Relaxed structures: La2Pt3ZnSn4

Biaxial strain was applied to La2Pt3ZnSn4 in the (001) plane. Positive strain is tensile. The atoms and the rest of the lattice relaxed, so that the only stress is the imposed one.

La2Pt3ZnSn4 (P-4m2), unstable to distortion according to a learned potential, relaxed in PBEsol (VASP):
{"group": "P-4m2", "cell": {"a": 4.541, "c": 10.793}, "sites": [["La", "2g", 0, 0.5, 0.2437], ["Pt", "1a", 0, 0, 0], ["Pt", "2g", 0, 0.5, 0.628], ["Sn", "1c", 0.5, 0.5, 0.5], ["Sn", "1d", 0, 0, 0.5], ["Sn", "2g", 0, 0.5, 0.8681], ["Zn", "1b", 0.5, 0.5, 0]]}

La2Pt3ZnSn4 (P-4m2), -1.5% biaxial strain in the (001) plane, relaxed in r2SCAN (VASP):
{"group": "P-4m2", "cell": {"a": 4.508, "c": 11.144}, "sites": [["La", "2g", 0, 0.5, 0.2435], ["Pt", "1a", 0, 0, 0], ["Pt", "2g", 0, 0.5, 0.6312], ["Sn", "1c", 0.5, 0.5, 0.5], ["Sn", "1d", 0, 0, 0.5], ["Sn", "2g", 0, 0.5, 0.8667], ["Zn", "1b", 0.5, 0.5, 0]]}

La2Pt3ZnSn4 (P-4m2), -1.5% biaxial strain in the (001) plane, relaxed in PBEsol (VASP):
{"group": "P-4m2", "cell": {"a": 4.473, "c": 11.063}, "sites": [["La", "2g", 0, 0.5, 0.2438], ["Pt", "1a", 0, 0, 0], ["Pt", "2g", 0, 0.5, 0.632], ["Sn", "1c", 0.5, 0.5, 0.5], ["Sn", "1d", 0, 0, 0.5], ["Sn", "2g", 0, 0.5, 0.8667], ["Zn", "1b", 0.5, 0.5, 0]]}

La2Pt3ZnSn4 (P-4m2), +1.5% biaxial strain in the (001) plane, relaxed in r2SCAN (VASP):
{"group": "P-4m2", "cell": {"a": 4.645, "c": 10.68}, "sites": [["La", "2g", 0, 0.5, 0.2428], ["Pt", "1a", 0, 0, 0], ["Pt", "2g", 0, 0.5, 0.624], ["Sn", "1c", 0.5, 0.5, 0.5], ["Sn", "1d", 0, 0, 0.5], ["Sn", "2g", 0, 0.5, 0.869], ["Zn", "1b", 0.5, 0.5, 0]]}

La2Pt3ZnSn4 (P-4m2), +1.5% biaxial strain in the (001) plane, relaxed in PBEsol (VASP):
{"group": "P-4m2", "cell": {"a": 4.609, "c": 10.583}, "sites": [["La", "2g", 0, 0.5, 0.243], ["Pt", "1a", 0, 0, 0], ["Pt", "2g", 0, 0.5, 0.6246], ["Sn", "1c", 0.5, 0.5, 0.5], ["Sn", "1d", 0, 0, 0.5], ["Sn", "2g", 0, 0.5, 0.8693], ["Zn", "1b", 0.5, 0.5, 0]]}

La2Pt3ZnSn4 (P-4m2), +3% biaxial strain in the (001) plane, relaxed in r2SCAN (VASP):
{"group": "P-4m2", "cell": {"a": 4.714, "c": 10.476}, "sites": [["La", "2g", 0, 0.5, 0.2408], ["Pt", "1a", 0, 0, 0], ["Pt", "2g", 0, 0.5, 0.6208], ["Sn", "1c", 0.5, 0.5, 0.5], ["Sn", "1d", 0, 0, 0.5], ["Sn", "2g", 0, 0.5, 0.8704], ["Zn", "1b", 0.5, 0.5, 0]]}

La2Pt3ZnSn4 (P-4m2), +3% biaxial strain in the (001) plane, relaxed in PBEsol (VASP):
{"group": "P-4m2", "cell": {"a": 4.677, "c": 10.376}, "sites": [["La", "2g", 0, 0.5, 0.2412], ["Pt", "1a", 0, 0, 0], ["Pt", "2g", 0, 0.5, 0.6213], ["Sn", "1c", 0.5, 0.5, 0.5], ["Sn", "1d", 0, 0, 0.5], ["Sn", "2g", 0, 0.5, 0.8707], ["Zn", "1b", 0.5, 0.5, 0]]}

La2Pt3ZnSn4 (P-4m2), +3% biaxial strain in the (001) plane, other dimensions held, relaxed in r2SCAN (VASP):
{"group": "P-4m2", "cell": {"a": 4.714, "c": 10.882}, "sites": [["La", "2g", 0, 0.5, 0.2413], ["Pt", "1a", 0, 0, 0], ["Pt", "2g", 0, 0.5, 0.6233], ["Sn", "1c", 0.5, 0.5, 0.5], ["Sn", "1d", 0, 0, 0.5], ["Sn", "2g", 0, 0.5, 0.8682], ["Zn", "1b", 0.5, 0.5, 0]]}

La2Pt3ZnSn4 (P-4m2), +3% biaxial strain in the (001) plane, other dimensions held, relaxed in PBEsol (VASP):
{"group": "P-4m2", "cell": {"a": 4.677, "c": 10.793}, "sites": [["La", "2g", 0, 0.5, 0.2413], ["Pt", "1a", 0, 0, 0], ["Pt", "2g", 0, 0.5, 0.6241], ["Sn", "1c", 0.5, 0.5, 0.5], ["Sn", "1d", 0, 0, 0.5], ["Sn", "2g", 0, 0.5, 0.8685], ["Zn", "1b", 0.5, 0.5, 0]]}
